K2RbCl3 (I4/mmm)

This crystal was derived from K2NaCl3 (I4/mmm) by replacing Na by Rb.

How was it computed?
VASP relaxed the cell in PBEsol, with PBE PAW potentials (Cl, K_sv, Rb_sv), a 520 eV cutoff, Gaussian smearing of 0.02 eV. That geometry also served for the hybrid HSE06@PBE (GPAW). A copy was also relaxed with the machine-learned potential PET-OMAD-S.

Computing times, on virtual CPUs of a shared server
Method | k-points | One run
PBEsol (VASP) | 6×6×6 | not given
HSE06@PBE (GPAW) | 3×3×3 | 3.5 min on 2 CPUs
PET-OMAD-S | n/a | 2 s on 1 CPU
One run is the wall time to compute the 6-atom cell from scratch, at fixed geometry with those k-points, plus any analysis of its bands, orbitals and charges, which differs between methods.

Where are the atoms?
The crystal is tetragonal (I4/mmm). Its primitive cell in POSCAR format:
K2RbCl3
1.0
0 -4.5007 0
-4.5007 0 0
2.2504 -2.2504 -9.5213
Rb Cl K
1 3 2
Direct
0 0 0
0.8302 0.1698 0.3396
0.1698 0.8302 0.6604
0.5 0.5 0
0.3327 0.6673 0.3346
0.6673 0.3327 0.6654

Rb has 6 Cl at 3.18 to 3.23 Å; K has 6 Cl at 3.10 to 3.19 Å.

What does the calculation predict?
Property | Method and value
Band gap (eV) | PBEsol gives 4.99, HSE06@PBE gives 6.44
Formation energy (eV/atom) | PBEsol gives −1.976, PET-OMAD-S gives −1.976
Volume per atom (Å³) | PBEsol gives 32.14, PET-OMAD-S gives 32.05
Mean static permittivity | PBEsol gives 5.5
Bulk modulus (GPa) | PBEsol gives 18, PET-OMAD-S gives 17
Harmonic-mean electron mass (m_e) | PBEsol gives 0.432
Harmonic-mean hole mass (m_e) | PBEsol gives 1.61
Mean electronic permittivity | PBEsol gives 2.39

In PBEsol the gap is direct; the valence edge is mainly Cl p; the conduction edge is mainly Cl s and K s. Local-orbital PBE+D3 in the program CP2K disagrees on the volume per atom, giving 34.88 Å³.

What is known of its stability?
At 0 K, PBEsol finds no imaginary vibration at the zone centre.